Relaxed structures: SnF2

In SnF2, one Sn atom in 8 was replaced by Li or Ge. All runs used one cell of 24 atoms, in which the atoms and the lattice relaxed.

Li substituting for Sn in SnF2 (P41212), 1 in 8, relaxed in PBE (VASP):
{"group": "C2", "cell": {"a": 17.419, "b": 7.415, "c": 7.243, "beta": 111.87}, "sites": [["F", "4c", 0.0238, 0.7852, 0.2411], ["F", "4c", 0.029, 0.2737, 0.715], ["F", "4c", 0.0886, 0.4407, 0.1233], ["F", "4c", 0.1064, 0.9568, 0.6277], ["F", "4c", 0.1524, 0.5554, 0.7282], ["F", "4c", 0.1663, 0.0492, 0.2165], ["F", "4c", 0.2048, 0.6914, 0.4192], ["F", "4c", 0.2169, 0.2115, 0.9078], ["Li", "2b", 0, 0.8419, 0.5], ["Sn", "2a", 0, 0.2312, 0], ["Sn", "4c", 0.1166, 0.7487, 0.1231], ["Sn", "4c", 0.1282, 0.2483, 0.6099], ["Sn", "4c", 0.2399, 0.7525, 0.7481]]}

Ge substituting for Sn in SnF2 (P41212), 1 in 8, relaxed in PBE (VASP):
{"group": "C2", "cell": {"a": 18.355, "b": 7.44, "c": 7.357, "beta": 113.28}, "sites": [["F", "4c", 0.0365, 0.8019, 0.2413], ["F", "4c", 0.0373, 0.3089, 0.7345], ["F", "4c", 0.0792, 0.9429, 0.63], ["F", "4c", 0.0874, 0.4495, 0.1411], ["F", "4c", 0.1617, 0.0548, 0.223], ["F", "4c", 0.1673, 0.5416, 0.7283], ["F", "4c", 0.2077, 0.1859, 0.9064], ["F", "4c", 0.211, 0.6951, 0.4127], ["Ge", "2b", 0, 0.7685, 0.5], ["Sn", "2a", 0, 0.2475, 0], ["Sn", "4c", 0.1234, 0.7509, 0.1234], ["Sn", "4c", 0.1247, 0.2587, 0.6177], ["Sn", "4c", 0.2492, 0.2518, 0.246]]}
